Relaxed structures: Mn3Fe4

The amount of Co in Mn3Fe4 was varied, by putting it in place of one Mn atom (next to 2 Fe and 6 Mn) in cells of 28 and 14 atoms. In each cell the atoms and the lattice relaxed.

Co substituting for Mn (next to 2 Fe and 6 Mn) in Mn3Fe4 (Fmm2), 8.33% Co, spin-polarized, relaxed in PBEsol (doubtful):
28
Lattice="-2.7641 3.9288 -0.0014 -2.7641 -3.9288 0.0014 0 -1.9692 13.8968" pbc="T T T"
Mn -2.764 -3.93 0.026
Mn -2.764 0.006 0.025
Mn -2.764 1.961 1.943
Co -2.764 -1.967 1.988
Mn -4.146 -0.003 1.97
Mn -1.382 -0.003 1.97
Fe -2.764 -3.938 3.973
Fe -4.146 -1.968 3.969
Fe -1.382 -1.968 3.969
Fe -2.764 0.002 3.973
Fe -2.764 -1.967 5.965
Fe -4.147 -0.003 5.962
Fe -1.382 -0.003 5.962
Fe -2.764 1.962 5.966
Fe -2.764 -3.93 7.955
Fe -4.148 -1.967 7.954
Fe -1.38 -1.967 7.954
Fe -2.764 -0.003 7.951
Mn -2.764 -1.97 9.92
Mn -4.136 -0.002 9.928
Mn -1.392 -0.002 9.928
Mn -2.764 1.966 9.917
Fe -2.764 -3.932 11.887
Fe -4.146 -1.967 11.906
Fe -1.382 -1.967 11.906
Fe -2.764 -0.002 11.923
Mn -4.128 -3.931 13.885
Mn -1.401 -3.931 13.885

Co substituting for Mn (next to 2 Fe and 6 Mn) in Mn3Fe4 (Fmm2), 16.7% Co, spin-polarized, relaxed in PBEsol (doubtful):
14
Lattice="-2.7801 0 0 0 3.9239 0 0 1.962 -13.8819" pbc="T T T"
Mn 0 1.962 -13.865
Mn -1.39 1.962 -11.915
Co 0 3.924 -11.902
Fe 0 1.962 -9.899
Fe -1.39 3.924 -9.915
Fe -1.39 1.962 -7.921
Fe 0 3.924 -7.918
Fe 0 1.962 -5.938
Fe -1.39 3.924 -5.94
Mn -1.39 1.962 -3.961
Mn 0 3.924 -3.983
Fe 0 1.962 -1.989
Fe -1.39 3.924 -2.008
Mn -1.39 1.962 -0.02
